Sn2AlNbO6 (P4/mmm)

Sn2AlNbO6 was modelled from Sn2BiNbO6 (Pmmm; itself made from PbTiO3 by substitution) by replacing Bi by Ti, then replacing Ti by Fe, then replacing Fe by Al.

The geometry is from PBE (VASP, 520 eV cutoff) under symmetry constraints. Single-point runs followed with r2SCAN+rVV10 (VASP). Values from the machine-learned potential PET-OMat-S follow a separate relaxation.

Computing times, on virtual CPUs of a shared server
Method | k-points | One run
PBE (VASP) | 9×9×4 | 2.8 min on 1 CPU
r2SCAN+rVV10 (VASP) | 9×9×4 | 3.5 min on 2 CPUs
PET-OMat-S | n/a | under 1 s on 1 CPU
One run is the wall time to compute the 10-atom cell from scratch, at fixed geometry with those k-points, plus any analysis of its bands, orbitals and charges, which differs between methods.

A machine-learned potential finds that this structure, once disturbed, distorts and gains at least 57 meV per atom.

{"space_group": "P4/mmm (No. 123)", "abc_angstrom": [3.958, 3.958, 7.849], "angles": [90, 90, 90], "sites": [["O", "2h", 0.5, 0.5, 0.2448], ["O", "2f", 0, 0.5, 0], ["O", "2e", 0, 0.5, 0.5], ["Nb", "1d", 0.5, 0.5, 0.5], ["Sn", "2g", 0, 0, 0.2128], ["Al", "1c", 0.5, 0.5, 0]]}

Nb has 6 O at 1.98 to 2.00 Å; Al has 6 O at 1.92 to 1.98 Å.

Property | Method and value
Band gap (eV) | PBE gives 0.59, r2SCAN+rVV10 gives 0.83
Formation energy (eV/atom) | PBE gives −2.074
Volume per atom (Å³) | PBE gives 12.30, PET-OMat-S gives 12.44
Harmonic-mean hole mass (m_e) | PBE gives 0.36, r2SCAN+rVV10 gives 0.38
Highest TO phonon at Γ (cm⁻¹) | PBE gives 695, PET-OMat-S gives 694

In PBE the gap is direct; the valence edge is mainly O p and Sn s; the conduction edge is mainly Nb d.

At 0 K, PBE finds it unstable, with imaginary vibration at the zone centre (down to 160i cm⁻¹).